Relaxed structures: Mn2Pd5Cu

In Mn2Pd5Cu, one Cu atom in 4 was replaced by Co or Ni. All runs used one cell of 32 atoms, in which the atoms and the lattice relaxed.

Mn2Pd5Cu (I4/mmm), spin-polarized, relaxed in HISS:
{"group": "I4/mmm", "cell": {"a": 5.729, "c": 7.294}, "sites": [["Cu", "2b", 0, 0, 0.5], ["Mn", "4c", 0, 0.5, 0], ["Pd", "2a", 0, 0, 0], ["Pd", "8f", 0.25, 0.25, 0.25]]}

Mn2Pd5Cu (I4/mmm), spin-polarized, relaxed in HSE06:
{"group": "I4/mmm", "cell": {"a": 5.691, "c": 7.333}, "sites": [["Cu", "2b", 0, 0, 0.5], ["Mn", "4c", 0, 0.5, 0], ["Pd", "2a", 0, 0, 0], ["Pd", "8f", 0.25, 0.25, 0.25]]}

Co substituting for Cu in Mn2Pd5Cu (I4/mmm), 1 in 4, spin-polarized, relaxed in r2SCAN:
{"group": "I4/mmm", "cell": {"a": 7.861, "c": 14.973}, "sites": [["Co", "2a", 0, 0, 0], ["Cu", "2b", 0, 0, 0.5], ["Cu", "4d", 0, 0.5, 0.25], ["Mn", "8f", 0.25, 0.25, 0.25], ["Mn", "8h", 0.2484, 0.2484, 0.5], ["Pd", "4c", 0, 0.5, 0], ["Pd", "4e", 0, 0, 0.2494], ["Pd", "16n", 0, 0.2496, 0.124], ["Pd", "16n", 0, 0.2502, 0.3744]]}

Co substituting for Cu in Mn2Pd5Cu (I4/mmm), 1 in 4, spin-polarized, relaxed in PBEsol:
{"group": "I4/mmm", "cell": {"a": 7.725, "c": 14.951}, "sites": [["Co", "2a", 0, 0, 0], ["Cu", "2b", 0, 0, 0.5], ["Cu", "4d", 0, 0.5, 0.25], ["Mn", "8f", 0.25, 0.25, 0.25], ["Mn", "8h", 0.2497, 0.2497, 0], ["Pd", "4c", 0, 0.5, 0], ["Pd", "4e", 0, 0, 0.2498], ["Pd", "16n", 0, 0.2495, 0.1241], ["Pd", "16n", 0, 0.2503, 0.3747]]}

Co substituting for Cu in Mn2Pd5Cu (I4/mmm), 1 in 4, spin-polarized, relaxed in HISS:
{"group": "I4/mmm", "cell": {"a": 8.152, "c": 14.443}, "sites": [["Co", "2a", 0, 0, 0], ["Cu", "2b", 0, 0, 0.5], ["Cu", "4d", 0, 0.5, 0.25], ["Mn", "8f", 0.25, 0.25, 0.25], ["Mn", "8h", 0.2458, 0.2458, 0.5], ["Pd", "4c", 0, 0.5, 0], ["Pd", "4e", 0, 0, 0.2489], ["Pd", "16n", 0, 0.2494, 0.1234], ["Pd", "16n", 0, 0.2502, 0.374]]}

Co substituting for Cu in Mn2Pd5Cu (I4/mmm), 1 in 4, spin-polarized, relaxed in HSE06:
{"group": "I4/mmm", "cell": {"a": 8.08, "c": 14.588}, "sites": [["Co", "2a", 0, 0, 0], ["Cu", "2b", 0, 0, 0.5], ["Cu", "4d", 0, 0.5, 0.25], ["Mn", "8f", 0.25, 0.25, 0.25], ["Mn", "8h", 0.2465, 0.2465, 0.5], ["Pd", "4c", 0, 0.5, 0], ["Pd", "4e", 0, 0, 0.249], ["Pd", "16n", 0, 0.2494, 0.1235], ["Pd", "16n", 0, 0.2502, 0.3741]]}

Ni substituting for Cu in Mn2Pd5Cu (I4/mmm), 1 in 4, spin-polarized, relaxed in r2SCAN:
{"group": "I4/mmm", "cell": {"a": 7.841, "c": 15.011}, "sites": [["Cu", "2b", 0, 0, 0.5], ["Cu", "4d", 0, 0.5, 0.25], ["Mn", "8f", 0.25, 0.25, 0.25], ["Mn", "8h", 0.2493, 0.2493, 0], ["Ni", "2a", 0, 0, 0], ["Pd", "4c", 0, 0.5, 0], ["Pd", "4e", 0, 0, 0.2497], ["Pd", "16n", 0, 0.2497, 0.1243], ["Pd", "16n", 0, 0.2501, 0.3748]]}

Ni substituting for Cu in Mn2Pd5Cu (I4/mmm), 1 in 4, spin-polarized, relaxed in PBEsol:
{"group": "I4/mmm", "cell": {"a": 7.704, "c": 15.003}, "sites": [["Cu", "2b", 0, 0, 0.5], ["Cu", "4d", 0, 0.5, 0.25], ["Mn", "8f", 0.25, 0.25, 0.25], ["Mn", "8h", 0.2474, 0.2474, 0], ["Ni", "2a", 0, 0, 0], ["Pd", "4c", 0, 0.5, 0], ["Pd", "4e", 0, 0, 0.2502], ["Pd", "16n", 0, 0.2497, 0.1248], ["Pd", "16n", 0, 0.25, 0.3751]]}

Ni substituting for Cu in Mn2Pd5Cu (I4/mmm), 1 in 4, spin-polarized, relaxed in HISS:
{"group": "I4/mmm", "cell": {"a": 8.139, "c": 14.453}, "sites": [["Cu", "2b", 0, 0, 0.5], ["Cu", "4d", 0, 0.5, 0.25], ["Mn", "8f", 0.25, 0.25, 0.25], ["Mn", "8h", 0.2464, 0.2464, 0.5], ["Ni", "2a", 0, 0, 0], ["Pd", "4c", 0, 0.5, 0], ["Pd", "4e", 0, 0, 0.2489], ["Pd", "16n", 0, 0.2486, 0.1229], ["Pd", "16n", 0, 0.2504, 0.374]]}

Ni substituting for Cu in Mn2Pd5Cu (I4/mmm), 1 in 4, spin-polarized, relaxed in HSE06:
{"group": "I4/mmm", "cell": {"a": 8.061, "c": 14.615}, "sites": [["Cu", "2b", 0, 0, 0.5], ["Cu", "4d", 0, 0.5, 0.25], ["Mn", "8f", 0.25, 0.25, 0.25], ["Mn", "8h", 0.2471, 0.2471, 0.5], ["Ni", "2a", 0, 0, 0], ["Pd", "4c", 0, 0.5, 0], ["Pd", "4e", 0, 0, 0.249], ["Pd", "16n", 0, 0.2489, 0.1231], ["Pd", "16n", 0, 0.2503, 0.3741]]}
